Relaxed structures: MoRu

In MoRu, every Ru atom was replaced by Rh, Ir or Pt. Each began in the structure of MoRu, and the atoms and the lattice relaxed within its symmetry.

MoRu (P-6m2), relaxed in optPBE-vdW (VASP):
{"group": "P-6m2", "cell": {"a": 2.777, "c": 4.459}, "sites": [["Mo", "1b", 0, 0, 0.5], ["Ru", "1e", "2/3", "1/3", 0]]}

MoRu (P-6m2), relaxed in r2SCAN+SOC (our DFT code):
{"group": "P-6m2", "cell": {"a": 2.753, "c": 4.428}, "sites": [["Mo", "1b", 0, 0, 0.5], ["Ru", "1e", "2/3", "1/3", 0]]}

MoRu (P-6m2), relaxed in HSE06 (our DFT code):
{"group": "P-6m2", "cell": {"a": 2.731, "c": 4.412}, "sites": [["Mo", "1b", 0, 0, 0.5], ["Ru", "1e", "2/3", "1/3", 0]]}

MoRh (P-6m2), relaxed in r2SCAN+SOC (our DFT code):
{"group": "P-6m2", "cell": {"a": 2.755, "c": 4.423}, "sites": [["Mo", "1b", 0, 0, 0.5], ["Rh", "1e", "2/3", "1/3", 0]]}

MoRh (P-6m2), relaxed in HSE06 (our DFT code):
{"group": "P-6m2", "cell": {"a": 2.74, "c": 4.388}, "sites": [["Mo", "1b", 0, 0, 0.5], ["Rh", "1e", "2/3", "1/3", 0]]}

MoIr (P-6m2), relaxed in r2SCAN+SOC (our DFT code):
{"group": "P-6m2", "cell": {"a": 2.762, "c": 4.463}, "sites": [["Ir", "1e", "2/3", "1/3", 0], ["Mo", "1b", 0, 0, 0.5]]}

MoIr (P-6m2), relaxed in HSE06 (our DFT code):
{"group": "P-6m2", "cell": {"a": 2.747, "c": 4.435}, "sites": [["Ir", "1e", "2/3", "1/3", 0], ["Mo", "1b", 0, 0, 0.5]]}

MoPt (P-6m2), relaxed in r2SCAN (our DFT code):
{"group": "P-6m2", "cell": {"a": 2.794, "c": 4.509}, "sites": [["Mo", "1b", 0, 0, 0.5], ["Pt", "1e", "2/3", "1/3", 0]]}

MoPt (P-6m2), relaxed in optPBE-vdW (VASP):
{"group": "P-6m2", "cell": {"a": 2.822, "c": 4.546}, "sites": [["Mo", "1b", 0, 0, 0.5], ["Pt", "1e", "2/3", "1/3", 0]]}

MoPt (P-6m2), relaxed in r2SCAN+SOC (our DFT code):
{"group": "P-6m2", "cell": {"a": 2.794, "c": 4.503}, "sites": [["Mo", "1b", 0, 0, 0.5], ["Pt", "1e", "2/3", "1/3", 0]]}

MoPt (P-6m2), relaxed in HSE06 (our DFT code):
{"group": "P-6m2", "cell": {"a": 2.784, "c": 4.479}, "sites": [["Mo", "1b", 0, 0, 0.5], ["Pt", "1e", "2/3", "1/3", 0]]}

MoPt (P-6m2), relaxed in optB88-vdW (CP2K):
{"group": "P-6m2", "cell": {"a": 2.817, "c": 4.552}, "sites": [["Mo", "1b", 0, 0, 0.5], ["Pt", "1e", "2/3", "1/3", 0]]}

MoPt (P-6m2), held on the lattice of MoRu, relaxed in r2SCAN (our DFT code):
{"group": "P-6m2", "cell": {"a": 2.752, "c": 4.428}, "sites": [["Mo", "1b", 0, 0, 0.5], ["Pt", "1e", "2/3", "1/3", 0]]}

MoPt (P-6m2), held on the lattice of MoRu, relaxed in r2SCAN+SOC (our DFT code):
{"group": "P-6m2", "cell": {"a": 2.753, "c": 4.428}, "sites": [["Mo", "1b", 0, 0, 0.5], ["Pt", "1e", "2/3", "1/3", 0]]}

MoPt (P-6m2), held on the lattice of MoRu, relaxed in HSE06 (our DFT code):
{"group": "P-6m2", "cell": {"a": 2.731, "c": 4.412}, "sites": [["Mo", "1b", 0, 0, 0.5], ["Pt", "1e", "2/3", "1/3", 0]]}
